Crystal record: ScPd6Sb (P4/mmm)

The starting structure is a calculated one from the Alexandria database (agm005767917).

Method
The geometry is from r2SCAN (VASP, 450 eV cutoff) under symmetry constraints. Values from PBEsol (Quantum ESPRESSO) and the machine-learned potential SevenNet-l3i5 follow a separate relaxation.

Computing times, on virtual CPUs of a shared Intel Xeon server
Method | k-points | One run
r2SCAN (VASP) | 7×7×10 | not given
r2SCAN (GPAW) | 7×7×10 | 5.9 min on 8 CPUs
PBEsol (Quantum ESPRESSO) | 7×7×10 | not given
LAK (VASP) | 7×7×10 | not given
v2-sregTM (VASP) | 7×7×10 | not given
SevenNet-l3i5 | n/a | under 1 s on 1 CPU
One run is the wall time to compute the 8-atom cell from scratch, at fixed geometry with those k-points, plus any analysis of its bands, orbitals and charges, which differs between methods.

The density of states is a broadened average over interpolated bands, and can be 20% or more from the value at the Fermi level itself.

Structure
data_ScPd6Sb
_symmetry_space_group_name_H-M 'P4/mmm'
_symmetry_Int_Tables_number 123
_cell_length_a 5.632
_cell_length_b 5.632
_cell_length_c 4.027
_cell_angle_alpha 90
_cell_angle_beta 90
_cell_angle_gamma 90
loop_
_atom_site_label
_atom_site_fract_x
_atom_site_fract_y
_atom_site_fract_z
Sc1 0 0 0
Pd1 0 0.5 0
Pd2 0.2469 0.2469 0.5
Sb1 0.5 0.5 0

Properties
Formation energy (eV/atom): r2SCAN gives −0.633, PBEsol gives −0.645, SevenNet-l3i5 gives −0.620
Volume per atom (Å³): r2SCAN gives 15.96, PBEsol gives 15.58, SevenNet-l3i5 gives 16.46
Bulk modulus (GPa): SevenNet-l3i5 gives 156
Density of states at E_F (states/eV per atom): r2SCAN gives 0.33, PBEsol gives 0.31

It has no band gap in r2SCAN, and the states at the Fermi level are mainly Pd d.

Stability
At 0 K, SevenNet-l3i5 finds no imaginary vibration in a supercell of 64 atoms.